Relaxed structures: HfZrSe4

A uniaxial stress strained a sheet of HfZrSe4 along a shortest lattice vector. Positive strain is tensile. The atoms and the rest of the lattice relaxed, so that the only stress is the imposed one.

A sheet of HfZrSe4, relaxed in LDA (GPAW):
6
Lattice="0 -6.3831 0 3.6949 0 0 0 0 16.1891" pbc="T T F"
Se 1.847 -5.335 6.533
Se 0 -2.115 6.529
Zr 1.847 -3.192 8.095
Hf 0 0 8.095
Se 0 -4.268 9.66
Se 1.847 -1.048 9.656

A sheet of HfZrSe4, +1% uniaxial strain along a shortest lattice vector, relaxed in LDA (GPAW):
6
Lattice="0 -6.3705 0 3.732 0 0 0 0 16.1891" pbc="T T F"
Se 1.866 -5.331 6.54
Se 0 -2.117 6.536
Zr 1.866 -3.185 8.095
Hf 0 0 8.095
Se 1.866 -1.039 9.649
Se 0 -4.253 9.654

A sheet of HfZrSe4, +2% uniaxial strain along a shortest lattice vector, relaxed in LDA (GPAW):
6
Lattice="0 -6.3576 0 3.7689 0 0 0 0 16.1891" pbc="T T F"
Se 1.884 -5.327 6.546
Se 0 -2.12 6.542
Zr 1.884 -3.179 8.095
Hf 0 0 8.095
Se 0 -4.238 9.647
Se 1.884 -1.031 9.643

A sheet of HfZrSe4, +3% uniaxial strain along a shortest lattice vector, relaxed in LDA (GPAW):
6
Lattice="0 -6.3444 0 3.8059 0 0 0 0 16.1891" pbc="T T F"
Se 0 -2.122 6.549
Se 1.903 -5.322 6.553
Zr 1.903 -3.172 8.095
Hf 0 0 8.095
Se 0 -4.223 9.64
Se 1.903 -1.022 9.636

A sheet of HfZrSe4, +3% uniaxial strain along a shortest lattice vector, relaxed in r2SCAN (VASP):
6
Lattice="0 -6.5222 0 3.9047 0 0 0 0 16.1891" pbc="T T F"
Se 1.952 -5.472 6.564
Se 0 -2.171 6.557
Zr 1.952 -3.261 8.095
Hf 0 0 8.095
Se 0 -4.351 9.633
Se 1.952 -1.05 9.625

A sheet of HfZrSe4, +3% uniaxial strain along a shortest lattice vector, relaxed in PBE (CP2K):
6
Lattice="0 -6.4963 0 3.8929 0 0 0 0 16.1891" pbc="T T F"
Se 1.946 -5.45 6.534
Se 0 -2.163 6.53
Zr 1.946 -3.248 8.095
Hf 0 0 8.095
Se 0 -4.334 9.66
Se 1.946 -1.047 9.655

A sheet of HfZrSe4, +3% uniaxial strain along a shortest lattice vector, other dimensions held, relaxed in LDA (GPAW):
6
Lattice="0 -6.3832 0 3.8059 0 0 0 0 16.1891" pbc="T T F"
Se 1.903 -5.351 6.558
Se 0 -2.131 6.554
Zr 1.903 -3.192 8.095
Hf 0 0 8.095
Se 0 -4.253 9.635
Se 1.903 -1.032 9.631
